Relaxed structures: MgZnO2

Biaxial strain was applied to MgZnO2 in the (001) plane. Positive strain is tensile. The atoms and the rest of the lattice relaxed, so that the only stress is the imposed one.

MgZnO2 (P-4m2), -1.2% biaxial strain in the (001) plane, relaxed in PBE:
{"group": "P-4m2", "cell": {"a": 3.243, "c": 4.628}, "sites": [["Mg", "1c", 0.5, 0.5, 0.5], ["O", "2g", 0, 0.5, 0.2541], ["Zn", "1a", 0, 0, 0]]}

MgZnO2 (P-4m2), +1.2% biaxial strain in the (001) plane, relaxed in PBE:
{"group": "P-4m2", "cell": {"a": 3.321, "c": 4.464}, "sites": [["Mg", "1c", 0.5, 0.5, 0.5], ["O", "2g", 0, 0.5, 0.2539], ["Zn", "1a", 0, 0, 0]]}

MgZnO2 (P-4m2), +2.4% biaxial strain in the (001) plane, relaxed in PBE:
{"group": "P-4m2", "cell": {"a": 3.361, "c": 4.375}, "sites": [["Mg", "1c", 0.5, 0.5, 0.5], ["O", "2g", 0, 0.5, 0.2539], ["Zn", "1a", 0, 0, 0]]}

MgZnO2 (P-4m2), +2.4% biaxial strain in the (001) plane, other dimensions held, relaxed in PBE:
{"group": "P-4m2", "cell": {"a": 3.361, "c": 4.548}, "sites": [["Mg", "1c", 0.5, 0.5, 0.5], ["O", "2g", 0, 0.5, 0.2536], ["Zn", "1a", 0, 0, 0]]}
